Relaxed structures: PtAu4Ag4

In PtAu4Ag4, every Ag atom was replaced by Li, Mg or Zn. Each began in the structure of PtAu4Ag4, and the atoms and the lattice relaxed within its symmetry.

PtAu4Ag4 (I4/mmm), relaxed in PBEsol (VASP):
{"group": "I4/mmm", "cell": {"a": 8.523, "c": 4.095}, "sites": [["Ag", "8h", 0.1651, 0.1651, 0.5], ["Au", "8i", 0, 0.3307, 0], ["Pt", "2a", 0, 0, 0]]}

PtAu4Li4 (I4/mmm), relaxed in r2SCAN (VASP):
{"group": "I4/mmm", "cell": {"a": 8.368, "c": 3.934}, "sites": [["Au", "8i", 0, 0.3226, 0], ["Li", "8h", 0.1612, 0.1612, 0.5], ["Pt", "2a", 0, 0, 0]]}

PtAu4Li4 (I4/mmm), relaxed in PBEsol (VASP):
{"group": "I4/mmm", "cell": {"a": 8.266, "c": 3.945}, "sites": [["Au", "8i", 0, 0.3243, 0], ["Li", "8h", 0.1624, 0.1624, 0.5], ["Pt", "2a", 0, 0, 0]]}

PtAu4Mg4 (I4/mmm), relaxed in PBEsol (VASP):
{"group": "I4/mmm", "cell": {"a": 8.85, "c": 3.859}, "sites": [["Au", "8i", 0, 0.3266, 0], ["Mg", "8h", 0.162, 0.162, 0.5], ["Pt", "2a", 0, 0, 0]]}

PtAu4Zn4 (I4/mmm), unstable to distortion according to a learned potential, relaxed in PBEsol (VASP):
{"group": "I4/mmm", "cell": {"a": 8.664, "c": 3.678}, "sites": [["Au", "8i", 0, 0.3219, 0], ["Pt", "2a", 0, 0, 0], ["Zn", "8h", 0.163, 0.163, 0.5]]}

PtAu4Mg4 (I4/mmm), held on the lattice of PtAu4Ag4, relaxed in r2SCAN (VASP):
{"group": "I4/mmm", "cell": {"a": 8.595, "c": 4.176}, "sites": [["Au", "8i", 0, 0.3268, 0], ["Mg", "8h", 0.1643, 0.1643, 0.5], ["Pt", "2a", 0, 0, 0]]}

PtAu4Mg4 (I4/mmm), held on the lattice of PtAu4Ag4, relaxed in PBEsol (VASP):
{"group": "I4/mmm", "cell": {"a": 8.523, "c": 4.096}, "sites": [["Au", "8i", 0, 0.3279, 0], ["Mg", "8h", 0.1642, 0.1642, 0.5], ["Pt", "2a", 0, 0, 0]]}
